Li4MoCo3P4 (Amm2)

Li4MoCo3P4 was derived from Li4MoFe3P4 (Amm2; itself made from LiFeP by substitution) by replacing Fe by Co.

VASP relaxed the cell in PBE, with PBE PAW potentials (Li_sv, P, Co, Mo_sv), a 520 eV cutoff, Gaussian smearing of 0.1 eV. A copy was also relaxed with the machine-learned potential MACE-MPA-0.

Computing times, on virtual CPUs of a shared server
Method | k-points | One run
PBE (VASP) | 8×5×5 | 3 min on 2 CPUs
MACE-MPA-0 | n/a | under 1 s on 1 CPU
One run is the wall time to compute the 12-atom cell from scratch, at fixed geometry with those k-points, plus any analysis of its bands, orbitals and charges, which differs between methods.

The density of states is a broadened average over interpolated bands, and can be 20% or more from the value at the Fermi level itself. The properties listed below are for a state with no moment on Co. The formation energy's elemental references include orthorhombic P.

Formation energy (eV/atom): PBE gives −0.653, MACE-MPA-0 gives −0.637
Volume per atom (Å³): PBE gives 14.05, MACE-MPA-0 gives 14.06
Bulk modulus (GPa): MACE-MPA-0 gives 65
Density of states within 0.4 eV of E_F (states/eV per atom): PBE gives 0.42

It has no band gap in PBE, and the states at the Fermi level are mainly Co d.

At 0 K, MACE-MPA-0 finds no imaginary vibration in a supercell of 24 atoms.

data_Li4MoCo3P4
_symmetry_space_group_name_H-M 'Amm2'
_symmetry_Int_Tables_number 38
_cell_length_a 3.72
_cell_length_b 7.574
_cell_length_c 11.969
_cell_angle_alpha 90
_cell_angle_beta 90
_cell_angle_gamma 90
loop_
_atom_site_label
_atom_site_fract_x
_atom_site_fract_y
_atom_site_fract_z
Li1 0.5 0 0.6832
Li2 0 0.2493 0.3254
Li3 0.5 0 0.1677
P1 0 0.2369 0.1078
P2 0.5 0 0.8969
P3 0.5 0 0.3847
Co1 0 0 0.9954
Co2 0.5 0.2607 0.4997
Mo1 0 0 0.5061